Crystal record: TlFePO4 (C2/c)

The starting structure is that of TlCuPO4 (C2/c), with Cu replaced by Fe.

Method
VASP relaxed the atoms and the lattice in PBE+U, with PBE PAW potentials (O, P, Fe_pv, Tl_d), a 520 eV cutoff, Gaussian smearing of 0.05 eV, U = 5.3 eV on Fe d and 5×5×1 k-points along the computed cell's own vectors. r2SCAN was run once at that geometry, with no U, from the same starting spins. The spins are collinear and spin–orbit coupling is left out, so no moment has an orbital part. An atom's moment is the part within a sphere round it, so the atoms' moments needn't add up to the cell's. In a test, such moments on V to Ni lay typically 0.2 to 0.4 μB from measured ordered moments. In a test, a search of spin orders like the one below ended with antiparallel spins for three in four known antiferromagnets, and with parallel ones for seven in eight ferromagnets.

Computing times, on virtual CPUs of a shared Intel Xeon server
Method | k-points | Work | Runs | Total CPU time
PBE+U (VASP) | 5×5×1 | 1 cell of 28 atoms, relaxed | 23 | 13 h
r2SCAN (VASP) | 5×5×1 | 1 cell of 28 atoms, fixed geometry | 1 | 1.7 h
A total includes any relaxation, mostly from another method's geometry, and further runs for band edges, spin states, other properties or references, whose cells and meshes can differ.

The PBE+U formation energy is against the pure elements, each relaxed by the same method but with no U on Fe. It includes the fitted corrections of Wang et al. (2021) that the Materials Project uses: −0.687 eV for each O and −2.256 eV for each Fe. In a test on known compounds, such values lay typically 0.05 eV per atom from measured enthalpies, and over 0.18 in one case of ten. It doesn't show whether the crystal is stable against other compounds.

Structure
The crystal is monoclinic (C2/c). Its 28-atom cell in JSON:
{"lattice_angstrom": [[3.2788, -3.8428, 0.1424], [3.2788, 3.8428, 0.1424], [-0.6838, 0.0, 17.9646]], "species": ["O", "O", "O", "O", "O", "O", "O", "O", "O", "O", "O", "O", "O", "O", "O", "O", "P", "P", "P", "P", "Fe", "Fe", "Fe", "Fe", "Tl", "Tl", "Tl", "Tl"], "fractional": [[0.0811, 0.3897, 0.7005], [0.6103, 0.9189, 0.7995], [0.9189, 0.6103, 0.2995], [0.3897, 0.0811, 0.2005], [0.7809, 0.4773, 0.4336], [0.5227, 0.2191, 0.0664], [0.2191, 0.5227, 0.5664], [0.4773, 0.7809, 0.9336], [0.5665, 0.5344, 0.6688], [0.4656, 0.4335, 0.8312], [0.4335, 0.4656, 0.3312], [0.5344, 0.5665, 0.1688], [0.2233, 0.8726, 0.6694], [0.1274, 0.7767, 0.8306], [0.7767, 0.1274, 0.3306], [0.8726, 0.2233, 0.1694], [0.2769, 0.5859, 0.6485], [0.4141, 0.7231, 0.8515], [0.7231, 0.4141, 0.3515], [0.5859, 0.2769, 0.1485], [0.3388, 0.1506, 0.751], [0.8494, 0.6612, 0.749], [0.6612, 0.8494, 0.249], [0.1506, 0.3388, 0.251], [0.7598, 0.2027, 0.5615], [0.7973, 0.2402, 0.9385], [0.2402, 0.7973, 0.4385], [0.2027, 0.7598, 0.0615]]}

Spin moments in μB, in the same order of atoms:
PBE+U: 0.00 0.00 0.00 0.00 0.00 0.00 0.00 0.00 −0.01 0.01 −0.01 0.01 0.01 −0.01 0.01 −0.01 0.00 0.00 0.00 0.00 3.75 −3.75 3.75 −3.75 0.00 0.00 0.00 0.00
r2SCAN: 0.00 0.00 0.00 0.00 0.00 0.00 0.00 0.00 −0.02 0.02 −0.02 0.02 0.02 −0.02 0.02 −0.02 0.00 0.00 0.00 0.00 3.65 −3.65 3.65 −3.65 0.00 0.00 0.00 0.00

Results
Property | Method and value
Net spin moment of the 28-atom cell | PBE+U gives 0.00 μB, r2SCAN gives 0.00 μB
Formation energy | PBE+U gives −2.132 eV/atom
Volume | PBE+U gives 16.19 Å³ per atom

In PBE+U the state given has antiparallel spins that cancel, and a gap at the computed k-points. Its spins started with sizes of 5 μB on Fe. The crystal was first relaxed from a start with parallel spins, and two other patterns of signs were then tried at that geometry. The lower lay 5 meV per atom of Fe below the first state, so it was relaxed in its turn and is the one given. The first had parallel spins, with a net moment of 16.00 μB for this cell. So small a difference leaves the true order open. The relaxation kept the symmetry of the atoms and their starting spins. Any distortions of under 0.02 Å were then averaged out.